Trigonal CdIn4As4O from first principles

CdIn4As4O was built from CdIn4As4S (R3m) by replacing S by O.

The DFT code relaxed the cell in PBE, with the DFT code's soft PAW datasets, plane waves to 420 eV, Gaussian smearing of 0.02 eV. A copy was also relaxed with the machine-learned potential MACE-MPA-0 and r2SCAN.

Computing times, on virtual CPUs of a shared Intel Xeon (Granite Rapids) server
Method | k-points | One run
PBE | 6×6×6 | 3.1 min on 1 CPU
r2SCAN | 6×6×6 | 5.4 min on 1 CPU
HSEsol | 4×4×4 | 4.2 min on 4 CPUs
MACE-MPA-0 | n/a | under 1 s on 1 CPU
One run is the wall time to compute the 10-atom cell from scratch, at fixed geometry with those k-points, plus any analysis of its bands, orbitals and charges, which differs between methods.

A machine-learned potential finds that this structure, once disturbed, distorts and gains at least 27 meV per atom.

Property | Method and value
Formation energy (eV/atom) | PBE gives −0.330, MACE-MPA-0 gives −0.369, r2SCAN gives −0.475
Volume per atom (Å³) | PBE gives 27.18, MACE-MPA-0 gives 27.15, r2SCAN gives 26.16
Highest TO phonon at Γ (cm⁻¹) | PBE gives 479, MACE-MPA-0 gives 477

It has no band gap in PBE.

At 0 K, PBE finds it unstable, with imaginary vibration at the zone centre (down to 36i cm⁻¹).

The crystal is trigonal (R3m). Its primitive cell in fractional coordinates:
a, b, c = 17.245, 17.245, 17.245 Å; α, β, γ = 14.29°, 14.29°, 14.29°
O 0.6483 0.6483 0.6483
As 0.0447 0.0447 0.0447
As 0.4483 0.4483 0.4483
As 0.8522 0.8522 0.8522
As 0.2561 0.2561 0.2561
Cd 0.9935 0.9935 0.9935
In 0.3959 0.3959 0.3959
In 0.7999 0.7999 0.7999
In 0.2038 0.2038 0.2038
In 0.6073 0.6073 0.6073

Cd has 1 As at 2.62 and 3 O at 2.55 Å.